Relaxed structures: PtNiAl3

Films of PtNiAl3 with (11-20) faces were cut to different thicknesses. Each has the bulk's composition, and bare surfaces. The in-plane lattice was held at the bulk's, and all atoms relaxed.

The (11-20) surface of PtNiAl3 (P3m1), 4.1 Å film, relaxed in PBEsol (GPAW):
10
Lattice="5.0487 0 0 0 7.1252 0 0 0 15.0529" pbc="T T F"
Al 0.046 3.601 6.428
Pt 4.276 1.158 6.51
Al 1.765 1.121 6.578
Ni 0.766 5.97 6.614
Al 3.244 5.963 6.561
Ni 0.766 2.408 8.439
Al 3.244 2.401 8.492
Al 1.765 4.683 8.475
Pt 4.276 4.721 8.543
Al 0.046 0.038 8.625
